Ca2Zn3P2O2 (I4/mmm)

This crystal was built from Sr2Zn3P2O2 (I4/mmm; itself made from Sr2Zn3As2O2 by substitution) by replacing Sr by Ca.

Method
VASP relaxed the cell in PBE+D3(BJ), with PBE PAW potentials (O, P, Ca_sv, Zn), a 520 eV cutoff, Gaussian smearing of 0.1 eV.

Computing times, on virtual CPUs of a shared server
Method | k-points | One run
PBE+D3(BJ) (VASP) | 8×8×8 | 4.9 min on 2 CPUs
One run is the wall time to compute the 9-atom cell from scratch, at fixed geometry with those k-points, plus any analysis of its bands, orbitals and charges, which differs between methods.

The formation energy's elemental references include orthorhombic P.

Structure
Tetragonal, I4/mmm (No. 139), with a = 3.961 Å, c = 17.481 Å
O 4c (0, 1/2, 0)
P 4e (0, 0, 0.1658)
Zn 4d (0, 1/2, 1/4), 2a (0, 0, 0)
Ca 4e (0, 0, 0.4151)

Ca has 4 O at 2.48 Å.

Properties
Band gap (eV): PBE+D3(BJ) gives 0.43
Formation energy (eV/atom): PBE+D3(BJ) gives −1.355
Volume per atom (Å³): PBE+D3(BJ) gives 15.24
Harmonic-mean electron mass (m_e): PBE+D3(BJ) gives 0.252
Harmonic-mean hole mass (m_e): PBE+D3(BJ) gives 0.70

In PBE+D3(BJ) the gap is indirect; the valence edge is mainly O p and Zn d; the conduction edge is mainly Zn s. In Quantum ESPRESSO, PBE+D3(BJ) gives a band gap of 0.53 eV. Local-orbital PBEsol in the program SIESTA disagrees on the band gap, giving 0.71 eV.